Relaxed structures: In2AlP2Sb

In In2AlP2Sb, every P atom was replaced by N or As. Each began in the structure of In2AlP2Sb, and the atoms and the lattice relaxed within its symmetry.

In2AlP2Sb (P-3m1), relaxed in PBEsol (VASP):
{"group": "P-3m1", "cell": {"a": 3.774, "c": 10.253}, "sites": [["Al", "1a", 0, 0, 0], ["In", "2d", "1/3", "2/3", 0.2868], ["P", "2d", "1/3", "2/3", 0.8682], ["Sb", "1b", 0, 0, 0.5]]}

In2AlP2Sb (P-3m1), relaxed in HSE06 (our DFT code):
{"group": "P-3m1", "cell": {"a": 3.798, "c": 10.24}, "sites": [["Al", "1a", 0, 0, 0], ["In", "2d", "1/3", "2/3", 0.287], ["P", "2d", "1/3", "2/3", 0.8666], ["Sb", "1b", 0, 0, 0.5]]}

In2AlP2Sb (P-3m1), relaxed in optB88-vdW (CP2K):
{"group": "P-3m1", "cell": {"a": 3.842, "c": 10.608}, "sites": [["Al", "1a", 0, 0, 0], ["In", "2d", "1/3", "2/3", 0.283], ["P", "2d", "1/3", "2/3", 0.8723], ["Sb", "1b", 0, 0, 0.5]]}

In2AlN2Sb (P-3m1), unstable to distortion according to a learned potential, relaxed in PBEsol (VASP):
{"group": "P-3m1", "cell": {"a": 3.143, "c": 10.828}, "sites": [["Al", "1a", 0, 0, 0], ["In", "2d", "1/3", "2/3", 0.2369], ["N", "2d", "1/3", "2/3", 0.901], ["Sb", "1b", 0, 0, 0.5]]}

In2AlN2Sb (P-3m1), unstable to distortion according to a learned potential, relaxed in HSE06 (our DFT code):
{"group": "P-3m1", "cell": {"a": 3.138, "c": 10.86}, "sites": [["Al", "1a", 0, 0, 0], ["In", "2d", "1/3", "2/3", 0.2355], ["N", "2d", "1/3", "2/3", 0.9004], ["Sb", "1b", 0, 0, 0.5]]}

In2AlN2Sb (P-3m1), unstable to distortion according to a learned potential, relaxed in optB88-vdW (CP2K):
{"group": "P-3m1", "cell": {"a": 3.2, "c": 11.144}, "sites": [["Al", "1a", 0, 0, 0], ["In", "2d", "1/3", "2/3", 0.234], ["N", "2d", "1/3", "2/3", 0.9042], ["Sb", "1b", 0, 0, 0.5]]}

In2AlAs2Sb (P-3m1), relaxed in PBEsol (VASP):
{"group": "P-3m1", "cell": {"a": 3.914, "c": 10.245}, "sites": [["Al", "1a", 0, 0, 0], ["As", "2d", "1/3", "2/3", 0.8634], ["In", "2d", "1/3", "2/3", 0.2996], ["Sb", "1b", 0, 0, 0.5]]}

In2AlAs2Sb (P-3m1), relaxed in HSE06 (our DFT code):
{"group": "P-3m1", "cell": {"a": 3.923, "c": 10.305}, "sites": [["Al", "1a", 0, 0, 0], ["As", "2d", "1/3", "2/3", 0.8626], ["In", "2d", "1/3", "2/3", 0.2982], ["Sb", "1b", 0, 0, 0.5]]}

In2AlAs2Sb (P-3m1), relaxed in optB88-vdW (CP2K):
{"group": "P-3m1", "cell": {"a": 3.998, "c": 10.569}, "sites": [["Al", "1a", 0, 0, 0], ["As", "2d", "1/3", "2/3", 0.8666], ["In", "2d", "1/3", "2/3", 0.2973], ["Sb", "1b", 0, 0, 0.5]]}

In2AlAs2Sb (P-3m1), held on the lattice of In2AlP2Sb, relaxed in r2SCAN (our DFT code):
{"group": "P-3m1", "cell": {"a": 3.818, "c": 10.208}, "sites": [["Al", "1a", 0, 0, 0], ["As", "2d", "1/3", "2/3", 0.8622], ["In", "2d", "1/3", "2/3", 0.3004], ["Sb", "1b", 0, 0, 0.5]]}

In2AlAs2Sb (P-3m1), held on the lattice of In2AlP2Sb, relaxed in PBEsol (VASP):
{"group": "P-3m1", "cell": {"a": 3.774, "c": 10.253}, "sites": [["Al", "1a", 0, 0, 0], ["As", "2d", "1/3", "2/3", 0.8629], ["In", "2d", "1/3", "2/3", 0.3004], ["Sb", "1b", 0, 0, 0.5]]}

In2AlAs2Sb (P-3m1), held on the lattice of In2AlP2Sb, relaxed in HSE06 (our DFT code):
{"group": "P-3m1", "cell": {"a": 3.799, "c": 10.238}, "sites": [["Al", "1a", 0, 0, 0], ["As", "2d", "1/3", "2/3", 0.8625], ["In", "2d", "1/3", "2/3", 0.2991], ["Sb", "1b", 0, 0, 0.5]]}

In2AlAs2Sb (P-3m1), held on the lattice of In2AlP2Sb, relaxed in optB88-vdW (CP2K):
{"group": "P-3m1", "cell": {"a": 3.842, "c": 10.609}, "sites": [["Al", "1a", 0, 0, 0], ["As", "2d", "1/3", "2/3", 0.8663], ["In", "2d", "1/3", "2/3", 0.298], ["Sb", "1b", 0, 0, 0.5]]}
